Relaxed structures: NpAsS

Films of NpAsS with (100) faces were cut to different thicknesses. Each has the bulk's composition, and bare surfaces. Indices refer to the conventional cell of the ordered crystal (P4/nmm). The in-plane lattice was held at the bulk's, and all atoms relaxed.

The (100) surface of NpAsS (P4/nmm), 3.8 Å film, spin-polarized, relaxed in r2SCAN:
6
Lattice="8.4844 0 0 0 3.8994 0 0 0 14.8985" pbc="T T F"
S 4.014 0 5.885
As 8.12 1.95 6.711
Np 2.579 1.95 7.076
Np 5.905 0 7.822
As 0.364 0 8.188
S 4.471 1.95 9.013
